Relaxed structures: Rh2Sn3

Films of Rh2Sn3 with (11-20) faces were cut to different thicknesses. Each has the bulk's composition, and bare surfaces. The in-plane lattice was held at the bulk's, and all atoms relaxed.

Rh2Sn3 (P63/mmc), relaxed in PBEsol:
{"group": "P6_3/mmc", "cell": {"a": 4.173, "c": 13.336}, "sites": [["Rh", "4f", "1/3", "2/3", 0.1461], ["Sn", "2b", 0, 0, 0.25], ["Sn", "4f", "1/3", "2/3", 0.5669]]}

Rh2Sn3 (P63/mmc), relaxed in r2SCAN+D3(BJ)-ATM:
{"group": "P6_3/mmc", "cell": {"a": 4.175, "c": 13.388}, "sites": [["Rh", "4f", "1/3", "2/3", 0.1457], ["Sn", "2b", 0, 0, 0.25], ["Sn", "4f", "1/3", "2/3", 0.5665]]}

The (11-20) surface of Rh2Sn3 (P63/mmc), 4.2 Å film, relaxed in r2SCAN:
20
Lattice="13.4323 0 0 0 7.2548 0 0 0 15.0865" pbc="T T F"
Sn 0.807 1.28 6.351
Sn 5.909 1.28 6.351
Sn 7.524 5.974 6.351
Sn 12.625 5.974 6.351
Rh 8.587 1.155 6.68
Rh 11.562 1.155 6.68
Rh 1.87 6.099 6.68
Rh 4.846 6.099 6.68
Sn 10.074 3.325 6.853
Sn 3.358 3.929 6.853
Sn 3.358 0.302 8.234
Sn 10.074 6.953 8.234
Rh 1.87 2.472 8.406
Rh 4.846 2.472 8.406
Rh 8.587 4.783 8.406
Rh 11.562 4.783 8.406
Sn 7.524 2.347 8.735
Sn 12.625 2.347 8.735
Sn 0.807 4.908 8.735
Sn 5.909 4.908 8.735

The (11-20) surface of Rh2Sn3 (P63/mmc), 4.2 Å film, relaxed in PBEsol:
20
Lattice="13.3358 0 0 0 7.2273 0 0 0 15.0865" pbc="T T F"
Sn 0.808 1.273 6.366
Sn 5.86 1.273 6.366
Sn 7.476 5.954 6.366
Sn 12.528 5.954 6.366
Rh 8.533 1.151 6.666
Rh 11.471 1.151 6.666
Rh 1.865 6.076 6.666
Rh 4.803 6.076 6.666
Sn 10.002 3.324 6.835
Sn 3.334 3.903 6.835
Sn 3.334 0.289 8.252
Sn 10.002 6.938 8.252
Rh 1.865 2.463 8.421
Rh 4.803 2.463 8.421
Rh 8.533 4.765 8.421
Rh 11.471 4.765 8.421
Sn 7.476 2.34 8.721
Sn 12.528 2.34 8.721
Sn 0.808 4.887 8.721
Sn 5.86 4.887 8.721

The (11-20) surface of Rh2Sn3 (P63/mmc), 4.2 Å film, relaxed in r2SCAN+D3(BJ)-ATM:
20
Lattice="13.3846 0 0 0 7.2317 0 0 0 15.0865" pbc="T T F"
Sn 0.812 1.277 6.351
Sn 5.881 1.277 6.351
Sn 7.504 5.954 6.351
Sn 12.573 5.954 6.351
Rh 8.557 1.164 6.665
Rh 11.52 1.164 6.665
Rh 1.865 6.068 6.665
Rh 4.827 6.068 6.665
Sn 10.038 3.341 6.84
Sn 3.346 3.891 6.84
Sn 3.346 0.275 8.246
Sn 10.038 6.957 8.246
Rh 1.865 2.452 8.421
Rh 4.827 2.452 8.421
Rh 8.557 4.78 8.421
Rh 11.52 4.78 8.421
Sn 7.504 2.339 8.736
Sn 12.573 2.339 8.736
Sn 0.812 4.893 8.736
Sn 5.881 4.893 8.736

The (11-20) surface of Rh2Sn3 (P63/mmc), 6.3 Å film, relaxed in r2SCAN:
30
Lattice="13.4323 0 0 0 7.2548 0 0 0 17.173" pbc="T T F"
Sn 0.845 1.239 6.373
Sn 5.871 1.239 6.373
Sn 7.561 6.016 6.373
Sn 12.588 6.016 6.373
Rh 8.668 1.14 6.565
Rh 11.481 1.14 6.565
Rh 1.951 6.115 6.565
Rh 4.765 6.115 6.565
Sn 10.074 3.417 6.765
Sn 3.358 3.838 6.765
Sn 3.358 0.017 8.586
Sn 7.563 2.331 8.586
Sn 12.586 2.331 8.586
Rh 1.911 2.435 8.586
Rh 4.805 2.435 8.586
Rh 8.627 4.82 8.586
Rh 11.522 4.82 8.586
Sn 0.847 4.924 8.586
Sn 5.87 4.924 8.586
Sn 10.074 7.238 8.586
Sn 10.074 3.417 10.408
Sn 3.358 3.838 10.408
Rh 8.668 1.14 10.608
Rh 11.481 1.14 10.608
Rh 1.951 6.115 10.608
Rh 4.765 6.115 10.608
Sn 0.845 1.239 10.8
Sn 5.871 1.239 10.8
Sn 7.561 6.016 10.8
Sn 12.588 6.016 10.8

The (11-20) surface of Rh2Sn3 (P63/mmc), 6.3 Å film, relaxed in PBEsol:
30
Lattice="13.3358 0 0 0 7.2273 0 0 0 17.173" pbc="T T F"
Sn 0.843 1.239 6.38
Sn 5.825 1.239 6.38
Sn 7.511 5.989 6.38
Sn 12.493 5.989 6.38
Rh 8.611 1.134 6.567
Rh 11.393 1.134 6.567
Rh 1.943 6.093 6.567
Rh 4.725 6.093 6.567
Sn 10.002 3.409 6.762
Sn 3.334 3.819 6.762
Sn 3.334 0.019 8.586
Sn 7.516 2.327 8.586
Sn 12.488 2.327 8.586
Rh 1.903 2.417 8.586
Rh 4.765 2.417 8.586
Rh 8.571 4.81 8.586
Rh 11.433 4.81 8.586
Sn 0.848 4.9 8.586
Sn 5.82 4.9 8.586
Sn 10.002 7.208 8.586
Sn 10.002 3.409 10.411
Sn 3.334 3.819 10.411
Rh 8.611 1.134 10.605
Rh 11.393 1.134 10.605
Rh 1.943 6.093 10.605
Rh 4.725 6.093 10.605
Sn 0.843 1.239 10.793
Sn 5.825 1.239 10.793
Sn 7.511 5.989 10.793
Sn 12.493 5.989 10.793

The (11-20) surface of Rh2Sn3 (P63/mmc), 6.3 Å film, relaxed in r2SCAN+D3(BJ)-ATM:
30
Lattice="13.3846 0 0 0 7.2317 0 0 0 17.173" pbc="T T F"
Sn 0.843 1.24 6.369
Sn 5.849 1.24 6.369
Sn 7.536 5.992 6.369
Sn 12.541 5.992 6.369
Rh 8.637 1.14 6.563
Rh 11.44 1.14 6.563
Rh 1.944 6.092 6.563
Rh 4.748 6.092 6.563
Sn 10.038 3.419 6.76
Sn 3.346 3.813 6.76
Sn 3.346 0.013 8.586
Sn 7.538 2.324 8.586
Sn 12.539 2.324 8.586
Rh 1.903 2.42 8.586
Rh 4.79 2.42 8.586
Rh 8.595 4.812 8.586
Rh 11.482 4.812 8.586
Sn 0.846 4.907 8.586
Sn 5.847 4.907 8.586
Sn 10.038 7.219 8.586
Sn 10.038 3.419 10.413
Sn 3.346 3.813 10.413
Rh 8.637 1.14 10.61
Rh 11.44 1.14 10.61
Rh 1.944 6.092 10.61
Rh 4.748 6.092 10.61
Sn 0.843 1.24 10.804
Sn 5.849 1.24 10.804
Sn 7.536 5.992 10.804
Sn 12.541 5.992 10.804

The (11-20) surface of Rh2Sn3 (P63/mmc), 8.3 Å film, relaxed in r2SCAN:
40
Lattice="13.4323 0 0 0 7.2548 0 0 0 19.2595" pbc="T T F"
Sn 0.772 1.249 6.365
Sn 5.944 1.249 6.365
Sn 7.488 6.006 6.365
Sn 12.66 6.006 6.365
Rh 8.667 1.096 6.627
Rh 11.482 1.096 6.627
Rh 1.951 6.159 6.627
Rh 4.766 6.159 6.627
Sn 10.074 3.369 6.724
Sn 3.358 3.886 6.724
Rh 1.918 2.397 8.472
Rh 4.798 2.397 8.472
Rh 8.634 4.858 8.472
Rh 11.514 4.858 8.472
Sn 10.074 0.011 8.648
Sn 7.615 2.396 8.603
Sn 12.533 2.396 8.603
Sn 0.899 4.859 8.603
Sn 5.817 4.859 8.603
Sn 3.358 7.244 8.648
Sn 3.358 3.616 10.611
Sn 10.074 3.639 10.611
Sn 0.899 1.231 10.657
Sn 5.817 1.231 10.657
Sn 7.615 6.024 10.657
Sn 12.533 6.024 10.657
Rh 8.634 1.231 10.788
Rh 11.514 1.231 10.788
Rh 1.918 6.024 10.788
Rh 4.798 6.024 10.788
Sn 3.358 0.259 12.535
Sn 10.074 6.996 12.535
Rh 1.951 2.531 12.632
Rh 4.766 2.531 12.632
Rh 8.667 4.724 12.632
Rh 11.482 4.724 12.632
Sn 7.488 2.378 12.895
Sn 12.66 2.378 12.895
Sn 0.772 4.877 12.895
Sn 5.944 4.877 12.895

The (11-20) surface of Rh2Sn3 (P63/mmc), 8.3 Å film, relaxed in PBEsol:
40
Lattice="13.3358 0 0 0 7.2273 0 0 0 19.2595" pbc="T T F"
Sn 0.776 1.246 6.384
Sn 5.892 1.246 6.384
Sn 7.444 5.981 6.384
Sn 12.56 5.981 6.384
Rh 8.611 1.095 6.625
Rh 11.393 1.095 6.625
Rh 1.943 6.132 6.625
Rh 4.725 6.132 6.625
Sn 10.002 3.364 6.719
Sn 3.334 3.863 6.719
Rh 1.916 2.389 8.482
Rh 4.752 2.389 8.482
Rh 8.584 4.838 8.482
Rh 11.42 4.838 8.482
Sn 7.567 2.387 8.608
Sn 12.437 2.387 8.608
Sn 0.899 4.841 8.608
Sn 5.769 4.841 8.608
Sn 10.002 0.011 8.651
Sn 3.334 7.216 8.651
Sn 3.334 3.603 10.609
Sn 10.002 3.625 10.609
Sn 0.899 1.227 10.652
Sn 5.769 1.227 10.652
Sn 7.567 6.001 10.652
Sn 12.437 6.001 10.652
Rh 8.584 1.224 10.778
Rh 11.42 1.224 10.778
Rh 1.916 6.003 10.778
Rh 4.752 6.003 10.778
Sn 3.334 0.249 12.54
Sn 10.002 6.978 12.54
Rh 1.943 2.519 12.635
Rh 4.725 2.519 12.635
Rh 8.611 4.709 12.635
Rh 11.393 4.709 12.635
Sn 7.444 2.368 12.876
Sn 12.56 2.368 12.876
Sn 0.776 4.86 12.876
Sn 5.892 4.86 12.876

The (11-20) surface of Rh2Sn3 (P63/mmc), 8.3 Å film, relaxed in r2SCAN+D3(BJ)-ATM:
40
Lattice="13.3846 0 0 0 7.2317 0 0 0 19.2595" pbc="T T F"
Sn 0.768 1.251 6.362
Sn 5.924 1.251 6.362
Sn 7.46 5.98 6.362
Sn 12.617 5.98 6.362
Rh 8.639 1.09 6.63
Rh 11.438 1.09 6.63
Rh 1.946 6.142 6.63
Rh 4.746 6.142 6.63
Sn 10.038 3.366 6.721
Sn 3.346 3.866 6.721
Rh 1.911 2.383 8.474
Rh 4.781 2.383 8.474
Rh 8.604 4.848 8.474
Rh 11.473 4.848 8.474
Sn 7.588 2.389 8.603
Sn 12.489 2.389 8.603
Sn 0.896 4.843 8.603
Sn 5.796 4.843 8.603
Sn 10.038 0.015 8.659
Sn 3.346 7.216 8.659
Sn 3.346 3.6 10.601
Sn 10.038 3.631 10.601
Sn 0.896 1.227 10.656
Sn 5.796 1.227 10.656
Sn 7.588 6.005 10.656
Sn 12.489 6.005 10.656
Rh 8.604 1.232 10.785
Rh 11.473 1.232 10.785
Rh 1.911 5.999 10.785
Rh 4.781 5.999 10.785
Sn 3.346 0.25 12.538
Sn 10.038 6.982 12.538
Rh 1.946 2.526 12.629
Rh 4.746 2.526 12.629
Rh 8.639 4.706 12.629
Rh 11.438 4.706 12.629
Sn 7.46 2.364 12.898
Sn 12.617 2.364 12.898
Sn 0.768 4.867 12.898
Sn 5.924 4.867 12.898
